Relaxed structures: SnSi7C8

In SnSi7C8, every Sn atom was replaced by Ge or Pb. Each began in the structure of SnSi7C8, and the atoms and the lattice relaxed within its symmetry.

GeSi7C8 (R3m), relaxed in PBEsol (VASP):
{"group": "R3m", "cell": {"a": 3.099, "c": 60.808}, "sites": [["C", "3a", 0, 0, 0.0942], ["C", "3a", 0, 0, 0.2597], ["C", "3a", 0, 0, 0.3452], ["C", "3a", 0, 0, 0.4689], ["C", "3a", 0, 0, 0.5517], ["C", "3a", 0, 0, 0.7196], ["C", "3a", 0, 0, 0.8436], ["C", "3a", 0, 0, 0.9675], ["Ge", "3a", 0, 0, 0.0002], ["Si", "3a", 0, 0, 0.1253], ["Si", "3a", 0, 0, 0.2908], ["Si", "3a", 0, 0, 0.376], ["Si", "3a", 0, 0, 0.5], ["Si", "3a", 0, 0, 0.5828], ["Si", "3a", 0, 0, 0.7506], ["Si", "3a", 0, 0, 0.8747]]}
